Crystal record: IrPtCo8 (P-6m2)

This crystal was modelled from IrRhCo8 (P-6m2; itself made from Co by substitution) by replacing Rh by Pt.

Structure relaxed by PBE in our DFT code. Also run on that structure: LDA (VASP). Relaxed separately: the machine-learned potential SevenNet-0 and r2SCAN (our DFT code).

Computing times, on virtual CPUs of a shared Intel Xeon (Granite Rapids) server
Method | k-points | One run
PBE (our DFT code) | 15×15×2 | 84 s on 8 CPUs
LDA (VASP) | 15×15×2 | not given
r2SCAN (our DFT code) | 15×15×2 | 58 s on 8 CPUs
SevenNet-0 | n/a | under 1 s on 1 CPU
One run is the wall time to compute the 10-atom cell from scratch, at fixed geometry with those k-points, plus any analysis of its bands, orbitals and charges, which differs between methods.

The density of states is a broadened average over interpolated bands, and can be 20% or more from the value at the Fermi level itself. The spins were started parallel, and another order may lie lower.

The crystal is hexagonal (P-6m2). Its primitive cell in POSCAR format:
IrPtCo8
1.0
2.6008 0 0
-1.3004 2.2523 0
0 0 20.5336
Co Pt Ir
8 1 1
Direct
0.3333 0.6667 0.1089
0 0 0.2028
0.3333 0.6667 0.3003
0 0 0.3949
0 0 0.6051
0.3333 0.6667 0.6997
0 0 0.7972
0.3333 0.6667 0.8911
0 0 0
0.3333 0.6667 0.5

Property | Method and value
Formation energy (eV/atom) | PBE gives 0.043, SevenNet-0 gives 0.042
Spin moment per atom (μB) | PBE gives 1.40, r2SCAN gives 1.55, LDA gives 1.33
Volume per atom (Å³) | PBE gives 12.03, SevenNet-0 gives 12.04, r2SCAN gives 11.84
Bulk modulus (GPa) | SevenNet-0 gives 236
Density of states at E_F (states/eV per atom) | PBE gives 0.94, r2SCAN gives 0.69, LDA gives 1.04

It has no band gap in PBE, and the states at the Fermi level are mainly Co d.

At 0 K, SevenNet-0 finds no imaginary vibration at the zone centre. In PBE it is unstable against its elements.